Relaxed structures: Fe7Pt

Biaxial strain was applied to Fe7Pt in the (010) plane. Positive strain is tensile. Indices refer to the conventional cell of the ordered crystal (Cmmm). On the cubic axes of the simpler crystal in which Fe and Pt aren't told apart, (010) is of the type {110}. The atoms and the rest of the lattice relaxed, so that the only stress is the imposed one.

Fe7Pt (Cmmm), -2% biaxial strain in the (010) plane, spin-polarized, relaxed in PBEsol (VASP):
{"group": "Cmmm", "cell": {"a": 2.795, "b": 4.199, "c": 15.58}, "sites": [["Fe", "2d", 0, 0, 0.5], ["Fe", "4k", 0, 0, 0.2586], ["Fe", "4l", 0, 0.5, 0.138], ["Fe", "4l", 0, 0.5, 0.3796], ["Pt", "2a", 0, 0, 0]]}

Fe7Pt (Cmmm), -1% biaxial strain in the (010) plane, spin-polarized, relaxed in PBEsol (VASP):
{"group": "Cmmm", "cell": {"a": 2.824, "b": 4.171, "c": 15.739}, "sites": [["Fe", "2d", 0, 0, 0.5], ["Fe", "4k", 0, 0, 0.2585], ["Fe", "4l", 0, 0.5, 0.1376], ["Fe", "4l", 0, 0.5, 0.3797], ["Pt", "2a", 0, 0, 0]]}

Fe7Pt (Cmmm), +1% biaxial strain in the (010) plane, spin-polarized, relaxed in PBEsol (VASP):
{"group": "Cmmm", "cell": {"a": 2.881, "b": 4.112, "c": 16.057}, "sites": [["Fe", "2d", 0, 0, 0.5], ["Fe", "4k", 0, 0, 0.2583], ["Fe", "4l", 0, 0.5, 0.1368], ["Fe", "4l", 0, 0.5, 0.3797], ["Pt", "2a", 0, 0, 0]]}

Fe7Pt (Cmmm), +2% biaxial strain in the (010) plane, spin-polarized, relaxed in PBEsol (VASP):
{"group": "Cmmm", "cell": {"a": 2.909, "b": 4.08, "c": 16.216}, "sites": [["Fe", "2d", 0, 0, 0.5], ["Fe", "4k", 0, 0, 0.258], ["Fe", "4l", 0, 0.5, 0.1362], ["Fe", "4l", 0, 0.5, 0.3796], ["Pt", "2a", 0, 0, 0]]}

Fe7Pt (Cmmm), +2% biaxial strain in the (010) plane, other dimensions held, spin-polarized, relaxed in PBEsol (VASP):
{"group": "Cmmm", "cell": {"a": 2.909, "b": 4.142, "c": 16.216}, "sites": [["Fe", "2d", 0, 0, 0.5], ["Fe", "4k", 0, 0, 0.258], ["Fe", "4l", 0, 0.5, 0.1364], ["Fe", "4l", 0, 0.5, 0.3797], ["Pt", "2a", 0, 0, 0]]}
